Relaxed structures: MgZrPd

In MgZrPd, one Zr atom in 9 was replaced by Nb, Hf or Ta. All runs used one cell of 27 atoms, in which the atoms and the lattice relaxed.

MgZrPd (P31m), relaxed in PBEsol:
{"group": "P31m", "cell": {"a": 7.376, "c": 3.54}, "sites": [["Mg", "3c", 0, 0.7431, 0.9999], ["Pd", "1a", 0, 0, 0.4998], ["Pd", "2b", "1/3", "2/3", 0.0001], ["Zr", "3c", 0, 0.4083, 0.5]]}

Nb substituting for Zr in MgZrPd (P31m), 1 in 9, relaxed in r2SCAN:
27
Lattice="3.7079 -6.4222 -3.5102 -7.4682 -0.0282 -3.5145 3.7585 6.4536 -3.5145" pbc="T T T"
Zr -1.381 -2.776 -8.787
Pd 0.138 -0.238 -8.809
Zr 3.095 -0.192 -8.787
Nb -1.436 2.487 -8.76
Mg -2.747 4.759 -7.28
Mg -1.888 -0.011 -7.154
Mg 0.953 1.629 -7.154
Mg 1.034 -1.792 -6.996
Mg -2.778 -4.774 -6.871
Pd -3.731 -2.096 -6.936
Mg 5.523 0.019 -6.871
Pd 3.681 2.183 -6.936
Pd -0.025 -4.309 -6.802
Pd 3.744 -2.132 -6.802
Zr -1.526 2.642 -5.547
Pd 0.019 -0.032 -5.342
Zr -4.345 0.244 -5.305
Zr 1.961 3.884 -5.305
Zr -1.456 -2.557 -5.24
Zr 2.942 -0.018 -5.24
Zr 2.177 -3.771 -5.001
Pd -3.733 -2.084 -3.804
Pd 3.672 2.191 -3.804
Mg -1.881 0.096 -3.543
Mg 0.857 1.677 -3.543
Mg 0.917 -1.589 -3.312
Pd -0.109 0.19 -1.668

Nb substituting for Zr in MgZrPd (P31m), 1 in 9, relaxed in PBEsol:
27
Lattice="3.7247 -6.4514 -3.4044 -7.4937 -0.028 -3.4001 3.7711 6.4758 -3.4001" pbc="T T T"
Zr -1.347 -2.79 -8.5
Pd 0.134 -0.231 -8.489
Zr 3.089 -0.229 -8.5
Nb -1.432 2.481 -8.477
Mg -2.741 4.748 -7.023
Mg -1.965 -0.02 -6.939
Mg 0.999 1.692 -6.939
Mg 1.077 -1.865 -6.769
Pd -3.744 -2.113 -6.732
Pd 3.702 2.186 -6.732
Mg -2.762 -4.773 -6.641
Mg 5.515 0.005 -6.641
Pd -0.028 -4.35 -6.523
Pd 3.781 -2.151 -6.523
Zr -1.513 2.62 -5.394
Pd 0.01 -0.018 -5.231
Zr -1.438 -2.513 -5.09
Zr 2.896 -0.011 -5.09
Zr -4.395 0.264 -5.128
Zr 1.969 3.938 -5.128
Zr 2.218 -3.842 -4.833
Pd -3.748 -2.086 -3.724
Pd 3.68 2.203 -3.724
Mg -1.904 0.101 -3.438
Mg 0.864 1.7 -3.438
Mg 0.933 -1.616 -3.235
Pd -0.094 0.163 -1.596

Hf substituting for Zr in MgZrPd (P31m), 1 in 9, relaxed in r2SCAN:
27
Lattice="3.6961 -6.4018 -3.6172 -7.3696 0.012 -3.615 3.6745 6.3883 -3.615" pbc="T T T"
Zr -1.58 -2.621 -9.064
Zr 3.06 0.058 -9.064
Pd -0.034 0.059 -9.033
Hf -1.496 2.592 -8.982
Mg 0.941 -1.63 -7.323
Mg -2.756 -4.752 -7.233
Mg -1.86 -0.028 -7.174
Mg 5.493 0.011 -7.233
Mg 0.954 1.596 -7.174
Mg -2.777 4.81 -7.232
Pd -3.687 -2.148 -7.105
Pd 3.703 2.119 -7.105
Zr -1.522 2.636 -5.477
Zr 2.152 -3.727 -5.43
Zr -1.438 -2.692 -5.397
Pd 0.072 -0.125 -5.418
Zr 3.051 -0.101 -5.397
Zr -4.375 0.05 -5.425
Zr 2.144 3.814 -5.425
Pd -3.683 -2.133 -3.669
Mg -1.862 0.013 -3.674
Mg 0.919 1.619 -3.674
Pd -3.692 2.148 -3.686
Pd 3.689 2.123 -3.669
Pd -0.014 4.271 -3.686
Mg 0.952 -1.649 -3.523
Pd -0.037 0.065 -1.821

Hf substituting for Zr in MgZrPd (P31m), 1 in 9, relaxed in PBEsol:
27
Lattice="3.6906 -6.3923 -3.5488 -7.3568 0.0117 -3.5444 3.6683 6.377 -3.5444" pbc="T T T"
Zr -1.582 -2.591 -8.894
Pd -0.036 0.062 -8.858
Zr 3.035 0.074 -8.894
Hf -1.48 2.564 -8.799
Mg 0.953 -1.651 -7.198
Mg -2.739 -4.72 -7.097
Mg 5.457 0.013 -7.097
Mg -2.762 4.783 -7.086
Mg -1.88 -0.036 -7.028
Mg 0.971 1.61 -7.028
Pd -3.679 -2.145 -6.94
Pd 3.698 2.114 -6.94
Zr -1.504 2.605 -5.377
Zr 2.156 -3.734 -5.329
Zr -1.402 -2.682 -5.289
Pd 0.078 -0.136 -5.313
Zr 3.023 -0.127 -5.289
Zr -4.394 0.056 -5.319
Zr 2.148 3.833 -5.319
Pd -3.673 -2.13 -3.604
Mg -1.882 0.013 -3.608
Mg 0.93 1.636 -3.608
Pd -3.686 2.145 -3.634
Pd 3.681 2.116 -3.604
Pd -0.015 4.264 -3.634
Mg 0.964 -1.67 -3.444
Pd -0.04 0.069 -1.787

Ta substituting for Zr in MgZrPd (P31m), 1 in 9, relaxed in r2SCAN:
27
Lattice="3.686 -6.3843 -3.6081 -7.3519 0.0063 -3.598 3.6705 6.3701 -3.598" pbc="T T T"
Zr -1.592 -2.628 -9.061
Zr 3.072 0.065 -9.061
Pd -0.034 0.058 -9.014
Ta -1.456 2.521 -8.891
Mg 0.95 -1.645 -7.357
Mg -2.773 4.803 -7.284
Mg -2.775 -4.705 -7.177
Mg 5.462 0.051 -7.177
Mg -1.821 -0.053 -7.118
Mg 0.956 1.55 -7.118
Pd -3.68 -2.159 -6.917
Pd 3.709 2.107 -6.917
Zr -1.527 2.645 -5.543
Zr 2.131 -3.69 -5.382
Pd 0.152 -0.264 -5.351
Zr -4.396 0.161 -5.433
Zr 2.059 3.887 -5.433
Zr -1.323 -2.742 -5.326
Zr 3.037 -0.225 -5.326
Pd -3.679 -2.142 -3.77
Pd 3.694 2.115 -3.77
Mg -1.866 0.03 -3.73
Mg 0.907 1.631 -3.73
Pd -3.688 2.153 -3.693
Pd -0.021 4.27 -3.693
Mg 0.978 -1.694 -3.349
Pd -0.095 0.165 -1.835

Ta substituting for Zr in MgZrPd (P31m), 1 in 9, relaxed in PBEsol:
27
Lattice="3.6922 -6.3952 -3.5114 -7.368 0.0033 -3.5 3.6811 6.3826 -3.5" pbc="T T T"
Zr -1.626 -2.588 -8.822
Pd -0.049 0.085 -8.771
Zr 3.055 0.114 -8.822
Ta -1.442 2.498 -8.632
Mg 0.96 -1.664 -7.194
Mg -2.779 -4.681 -7
Mg 5.443 0.066 -7
Mg -2.763 4.785 -7.048
Mg -1.856 -0.062 -6.912
Mg 0.982 1.576 -6.912
Pd -3.677 -2.156 -6.69
Pd 3.706 2.107 -6.69
Zr -1.502 2.601 -5.394
Zr 2.141 -3.709 -5.26
Zr -4.443 0.134 -5.278
Zr 2.105 3.915 -5.278
Zr -1.287 -2.746 -5.187
Pd 0.159 -0.275 -5.199
Zr 3.022 -0.259 -5.187
Pd -3.68 -2.135 -3.642
Mg -1.897 0.028 -3.63
Mg 0.925 1.657 -3.63
Pd 3.689 2.12 -3.642
Pd -3.698 2.165 -3.647
Pd -0.026 4.285 -3.647
Mg 1.005 -1.741 -3.256
Pd -0.079 0.136 -1.792
